Relaxed structures: Ba2Au3Zn4Sn

One point defect at a time was put into Ba2Au3Zn4Sn: Zn-on-Au antisite (4-fold site); Sn-on-Au antisite (4-fold site). The perfect cell has 30 atoms. Its lattice was held, and the atoms relaxed.

A neutral Zn-on-Au antisite (4-fold site) in Ba2Au3Zn4Sn (C222), 30-atom cell, relaxed in r2SCAN:
{"group": "C222", "cell": {"a": 6.564, "b": 19.699, "c": 10.785}, "sites": [["Au", "4g", 0, 0.3425, 0], ["Au", "4k", 0.25, 0.25, 0.6314], ["Au", "8l", 0.2499, 0.086, 0.3885], ["Ba", "4k", 0.25, 0.25, 0.2436], ["Ba", "8l", 0.2467, 0.4152, 0.7388], ["Sn", "2b", 0, 0.5, 0], ["Sn", "4g", 0, 0.1595, 0], ["Zn", "2a", 0, 0, 0], ["Zn", "2c", 0, 0.5, 0.5], ["Zn", "2d", 0, 0, 0.5], ["Zn", "4h", 0, 0.1728, 0.5], ["Zn", "4h", 0, 0.3274, 0.5], ["Zn", "4k", 0.25, 0.25, 0.8775], ["Zn", "8l", 0.2395, 0.0776, 0.1446]]}

A neutral Zn-on-Au antisite (4-fold site) in Ba2Au3Zn4Sn (C222), 30-atom cell, relaxed in PBEsol:
{"group": "C222", "cell": {"a": 6.376, "b": 19.111, "c": 11.016}, "sites": [["Au", "4g", 0, 0.3418, 0], ["Au", "4k", 0.25, 0.25, 0.6386], ["Au", "8l", 0.2494, 0.0869, 0.3848], ["Ba", "4k", 0.25, 0.25, 0.2432], ["Ba", "8l", 0.2465, 0.4152, 0.7368], ["Sn", "2b", 0, 0.5, 0], ["Sn", "4g", 0, 0.1579, 0], ["Zn", "2a", 0, 0, 0], ["Zn", "2c", 0, 0.5, 0.5], ["Zn", "2d", 0, 0, 0.5], ["Zn", "4h", 0, 0.1747, 0.5], ["Zn", "4h", 0, 0.3257, 0.5], ["Zn", "4k", 0.25, 0.25, 0.8774], ["Zn", "8l", 0.2416, 0.0776, 0.147]]}

A neutral Sn-on-Au antisite (4-fold site) in Ba2Au3Zn4Sn (C222), 30-atom cell, relaxed in r2SCAN:
{"group": "C222", "cell": {"a": 6.564, "b": 19.699, "c": 10.785}, "sites": [["Au", "4g", 0, 0.3367, 0], ["Au", "4k", 0.25, 0.25, 0.6224], ["Au", "8l", 0.2488, 0.415, 0.3882], ["Ba", "4k", 0.25, 0.25, 0.2515], ["Ba", "8l", 0.2486, 0.084, 0.7398], ["Sn", "2a", 0, 0, 0], ["Sn", "2b", 0, 0.5, 0], ["Sn", "4g", 0, 0.1663, 0], ["Zn", "2c", 0, 0.5, 0.5], ["Zn", "2d", 0, 0, 0.5], ["Zn", "4h", 0, 0.1696, 0.5], ["Zn", "4h", 0, 0.3299, 0.5], ["Zn", "4k", 0.25, 0.25, 0.8665], ["Zn", "8l", 0.2441, 0.4147, 0.1457]]}

A neutral Sn-on-Au antisite (4-fold site) in Ba2Au3Zn4Sn (C222), 30-atom cell, relaxed in PBEsol:
{"group": "C222", "cell": {"a": 6.376, "b": 19.111, "c": 11.016}, "sites": [["Au", "4g", 0, 0.3328, 0], ["Au", "4k", 0.25, 0.25, 0.6203], ["Au", "8l", 0.249, 0.4166, 0.3793], ["Ba", "4k", 0.25, 0.25, 0.2599], ["Ba", "8l", 0.2478, 0.0834, 0.7405], ["Sn", "2a", 0, 0, 0], ["Sn", "2b", 0, 0.5, 0], ["Sn", "4g", 0, 0.1705, 0], ["Zn", "2c", 0, 0.5, 0.5], ["Zn", "2d", 0, 0, 0.5], ["Zn", "4h", 0, 0.1664, 0.5], ["Zn", "4h", 0, 0.3332, 0.5], ["Zn", "4k", 0.25, 0.25, 0.856], ["Zn", "8l", 0.2419, 0.4131, 0.144]]}
